Computed properties of RbLi2Sb (R3m)

The starting structure is a calculated one from the Alexandria database (agm003635555).

VASP relaxed the cell in PBEsol, with PBE PAW potentials (Li_sv, Rb_sv, Sb), a 520 eV cutoff, Gaussian smearing of 0.1 eV. That geometry also served for the hybrid HSE06 (VASP).

Computing times, on virtual CPUs of a shared Intel Xeon server
Method | k-points | One run
PBEsol (VASP) | 9×9×9 | 83 s on 1 CPU
r2SCAN (VASP) | 9×9×9 | 4.3 min on 1 CPU
LC-ωPBE (VASP) | 5×5×5 | 2.8 min on 8 CPUs
HSE06 (VASP) | 8×8×8 | 4 min on 16 CPUs
One run is the wall time to compute the 4-atom cell from scratch, at fixed geometry with those k-points, plus any analysis of its bands, orbitals and charges, which differs between methods. HSE06 (VASP) takes its exact exchange from every second k-point along each axis.

Spin-orbit coupling is left out of the properties listed below, though the crystal holds Sb. For the thermal conductivity, force constants were fitted to randomly displaced supercells, with k-meshes of their own, for the phonons' Boltzmann equation with three-phonon, four-phonon and isotope scattering. The crystal is perfect, ordered and at its 0 K volume, and conduction and scattering by electrons are left out. With PBEsol, half of about 90 measured crystals came within a fifth and nine in ten within a factor of 1.7, not counting the softest and most anharmonic, for which no value is given. Heat that tunnels between modes is added, by Wigner's formula. A random alloy can conduct several times less than an ordered one, and tens of times less if its masses differ widely. A learned potential lacks long-range dipole forces, and is typically 10 to 25% from DFT.

The crystal is trigonal (R3m). Its primitive cell in extended XYZ format, in Å:
4
Lattice="2.3935 4.1456 0 -2.3935 4.1456 0 0 -2.7637 6.37" pbc="T T T"
Li 0 5.527 3.12
Li 0 2.764 3.548
Rb 0 5.527 6.365
Sb 0 0 3.654

At 0 K, PBEsol finds no imaginary vibration at the zone centre, though the machine-learned potential PET-OMat-S finds almost no stiffness against one strain.

Method | Band gap (eV) | Formation energy (eV/atom) | Volume per atom (Å³) | Mean lattice thermal conductivity at 300 K (W/(m K))
PBEsol | 0.29 | −0.537 | 31.60 | 1.64
HSE06 | 0.88 | n/a | n/a | n/a

LC-ωPBE typically makes a semiconductor's gap 4.5 eV too wide. The hybrid LC-ωPBE in the program VASP disagrees on the band gap, giving 4.70 eV. The machine-learned potential PET-OMat-S disagrees on the mean lattice thermal conductivity at 300 K, giving 1.07 W/(m K). r2SCAN-L in the program VASP has no result, as its relaxation didn't settle in 14 steps.